Relaxed structures: Ag2Te

Films of Ag2Te with (001) faces were cut to different thicknesses. Each has the bulk's composition, and bare surfaces. The in-plane lattice was held at the bulk's, and all atoms relaxed.

Ag2Te (P21/c), relaxed in PBE (VASP):
{"group": "P2_1/c", "cell": {"a": 8.016, "b": 4.53, "c": 9.125, "beta": 121.88}, "sites": [["Ag", "4e", 0.0331, 0.1215, 0.6584], ["Ag", "4e", 0.3349, 0.6427, 0.8458], ["Te", "4e", 0.273, 0.1457, 0.0307]]}

The (001) surface of Ag2Te (P21/c), 3.9 Å film, relaxed in PBE (VASP):
6
Lattice="8.0159 0 0 0 4.5301 0 0 0 15.4542" pbc="T T F"
Te 3.601 3.398 6.456
Ag 5.059 1.133 7.292
Ag 2.248 1.133 7.45
Ag 0.948 3.398 8.004
Ag 6.154 3.398 8.162
Te 7.611 1.132 8.998

The (001) surface of Ag2Te (P21/c), 7.7 Å film, relaxed in PBE (VASP):
12
Lattice="8.0159 0 0 0 4.5301 0 0 0 19.3288" pbc="T T F"
Te 7.816 0.604 7.288
Te 3.808 2.415 7.288
Ag 2.416 0.108 7.984
Ag 6.424 2.912 7.985
Ag 5.092 0.632 9.161
Ag 1.084 2.388 9.161
Ag 7.719 0.123 10.168
Ag 3.711 2.897 10.168
Ag 2.379 0.647 11.343
Ag 6.387 2.373 11.344
Te 4.995 0.15 12.041
Te 0.987 2.87 12.041

The (001) surface of Ag2Te (P21/c), 11.6 Å film, relaxed in PBE (VASP):
18
Lattice="8.0159 0 0 0 4.5301 0 0 0 23.2033" pbc="T T F"
Ag 1.153 3.602 6.876
Ag 6.318 3.599 6.973
Te 3.719 2.798 7.445
Te 7.745 1.307 7.818
Ag 2.34 0.638 8.951
Ag 5.183 0.592 9.063
Ag 6.696 2.828 10.332
Ag 3.736 2.86 10.381
Te 1.159 3.841 11.316
Te 5.235 0.689 11.888
Ag 2.657 1.67 12.822
Ag 7.714 1.702 12.871
Ag 1.21 3.939 14.14
Ag 4.053 3.892 14.253
Te 6.664 3.223 15.385
Te 2.675 1.732 15.758
Ag 0.075 0.931 16.23
Ag 5.24 0.928 16.327

The (001) surface of Ag2Te (P21/c), 15.5 Å film, relaxed in PBE (VASP):
24
Lattice="8.0159 0 0 0 4.5301 0 0 0 27.0779" pbc="T T F"
Ag 1.176 3.695 6.902
Ag 6.329 3.684 6.983
Te 3.732 2.856 7.436
Te 7.762 1.392 7.823
Ag 2.344 0.729 8.994
Ag 5.194 0.695 9.052
Ag 6.731 2.91 10.326
Ag 3.775 2.985 10.362
Te 1.174 3.94 11.362
Te 5.244 0.761 11.878
Ag 7.813 1.691 12.777
Ag 2.725 1.843 12.814
Ag 4.187 3.956 14.3
Ag 1.259 4.108 14.264
Te 6.756 3.026 15.2
Te 2.81 1.675 15.716
Ag 0.209 0.72 16.716
Ag 5.269 0.645 16.752
Ag 6.806 2.96 18.026
Ag 1.639 2.994 18.084
Te 4.238 3.657 19.254
Te 0.252 0.591 19.641
Ag 5.671 1.419 20.095
Ag 2.808 1.43 20.176
